Relaxed structures: Hf2RuPdP2

In Hf2RuPdP2, every Ru atom was replaced by Fe or Os. Each began in the structure of Hf2RuPdP2, and the atoms and the lattice relaxed within its symmetry.

Hf2RuPdP2 (P-4m2), relaxed in PBEsol (VASP):
{"group": "P-4m2", "cell": {"a": 4.162, "c": 5.984}, "sites": [["Hf", "2g", 0, 0.5, 0.7496], ["P", "2g", 0, 0.5, 0.2649], ["Pd", "1a", 0, 0, 0], ["Ru", "1c", 0.5, 0.5, 0.5]]}

Hf2RuPdP2 (P-4m2), relaxed in LDA (GPAW):
{"group": "P-4m2", "cell": {"a": 4.138, "c": 5.947}, "sites": [["Hf", "2g", 0, 0.5, 0.7495], ["P", "2g", 0, 0.5, 0.2644], ["Pd", "1a", 0, 0, 0], ["Ru", "1c", 0.5, 0.5, 0.5]]}

Hf2RuPdP2 (P-4m2), relaxed in MS1 (VASP):
{"group": "P-4m2", "cell": {"a": 4.177, "c": 6.005}, "sites": [["Hf", "2g", 0, 0.5, 0.7492], ["P", "2g", 0, 0.5, 0.2645], ["Pd", "1a", 0, 0, 0], ["Ru", "1c", 0.5, 0.5, 0.5]]}

Hf2RuPdP2 (P-4m2), relaxed in TPSS (VASP):
{"group": "P-4m2", "cell": {"a": 4.19, "c": 6.043}, "sites": [["Hf", "2g", 0, 0.5, 0.7488], ["P", "2g", 0, 0.5, 0.2647], ["Pd", "1a", 0, 0, 0], ["Ru", "1c", 0.5, 0.5, 0.5]]}

Hf2RuPdP2 (P-4m2), relaxed in B1WC (VASP):
{"group": "P-4m2", "cell": {"a": 4.151, "c": 5.965}, "sites": [["Hf", "2g", 0, 0.5, 0.7489], ["P", "2g", 0, 0.5, 0.2641], ["Pd", "1a", 0, 0, 0], ["Ru", "1c", 0.5, 0.5, 0.5]]}

Hf2RuPdP2 (P-4m2), relaxed in HSE06 (VASP):
{"group": "P-4m2", "cell": {"a": 4.169, "c": 5.997}, "sites": [["Hf", "2g", 0, 0.5, 0.7478], ["P", "2g", 0, 0.5, 0.2642], ["Pd", "1a", 0, 0, 0], ["Ru", "1c", 0.5, 0.5, 0.5]]}

Hf2FePdP2 (P-4m2), relaxed in PBEsol (VASP):
{"group": "P-4m2", "cell": {"a": 4.01, "c": 6.02}, "sites": [["Fe", "1c", 0.5, 0.5, 0.5], ["Hf", "2g", 0, 0.5, 0.7341], ["P", "2g", 0, 0.5, 0.279], ["Pd", "1a", 0, 0, 0]]}

Hf2FePdP2 (P-4m2), relaxed in LDA (GPAW):
{"group": "P-4m2", "cell": {"a": 3.987, "c": 5.979}, "sites": [["Fe", "1c", 0.5, 0.5, 0.5], ["Hf", "2g", 0, 0.5, 0.7345], ["P", "2g", 0, 0.5, 0.2791], ["Pd", "1a", 0, 0, 0]]}

Hf2FePdP2 (P-4m2), relaxed in MS1 (VASP):
{"group": "P-4m2", "cell": {"a": 4.026, "c": 6.026}, "sites": [["Fe", "1c", 0.5, 0.5, 0.5], ["Hf", "2g", 0, 0.5, 0.7331], ["P", "2g", 0, 0.5, 0.2779], ["Pd", "1a", 0, 0, 0]]}

Hf2FePdP2 (P-4m2), relaxed in TPSS (VASP):
{"group": "P-4m2", "cell": {"a": 4.022, "c": 6.117}, "sites": [["Fe", "1c", 0.5, 0.5, 0.5], ["Hf", "2g", 0, 0.5, 0.7328], ["P", "2g", 0, 0.5, 0.2817], ["Pd", "1a", 0, 0, 0]]}

Hf2FePdP2 (P-4m2), relaxed in B1WC (VASP):
{"group": "P-4m2", "cell": {"a": 3.995, "c": 5.993}, "sites": [["Fe", "1c", 0.5, 0.5, 0.5], ["Hf", "2g", 0, 0.5, 0.7321], ["P", "2g", 0, 0.5, 0.2773], ["Pd", "1a", 0, 0, 0]]}

Hf2FePdP2 (P-4m2), relaxed in HSE06 (VASP):
{"group": "P-4m2", "cell": {"a": 4.01, "c": 6.034}, "sites": [["Fe", "1c", 0.5, 0.5, 0.5], ["Hf", "2g", 0, 0.5, 0.7305], ["P", "2g", 0, 0.5, 0.2776], ["Pd", "1a", 0, 0, 0]]}

Hf2OsPdP2 (P-4m2), relaxed in PBEsol (VASP):
{"group": "P-4m2", "cell": {"a": 4.191, "c": 5.992}, "sites": [["Hf", "2g", 0, 0.5, 0.7561], ["Os", "1c", 0.5, 0.5, 0.5], ["P", "2g", 0, 0.5, 0.2687], ["Pd", "1a", 0, 0, 0]]}

Hf2OsPdP2 (P-4m2), relaxed in LDA (GPAW):
{"group": "P-4m2", "cell": {"a": 4.162, "c": 5.957}, "sites": [["Hf", "2g", 0, 0.5, 0.7557], ["Os", "1c", 0.5, 0.5, 0.5], ["P", "2g", 0, 0.5, 0.2687], ["Pd", "1a", 0, 0, 0]]}

Hf2OsPdP2 (P-4m2), relaxed in MS1 (VASP):
{"group": "P-4m2", "cell": {"a": 4.198, "c": 6.013}, "sites": [["Hf", "2g", 0, 0.5, 0.7551], ["Os", "1c", 0.5, 0.5, 0.5], ["P", "2g", 0, 0.5, 0.2696], ["Pd", "1a", 0, 0, 0]]}

Hf2OsPdP2 (P-4m2), relaxed in TPSS (VASP):
{"group": "P-4m2", "cell": {"a": 4.217, "c": 6.049}, "sites": [["Hf", "2g", 0, 0.5, 0.755], ["Os", "1c", 0.5, 0.5, 0.5], ["P", "2g", 0, 0.5, 0.2691], ["Pd", "1a", 0, 0, 0]]}

Hf2OsPdP2 (P-4m2), relaxed in HSE06 (VASP):
{"group": "P-4m2", "cell": {"a": 4.198, "c": 6.005}, "sites": [["Hf", "2g", 0, 0.5, 0.7547], ["Os", "1c", 0.5, 0.5, 0.5], ["P", "2g", 0, 0.5, 0.2688], ["Pd", "1a", 0, 0, 0]]}
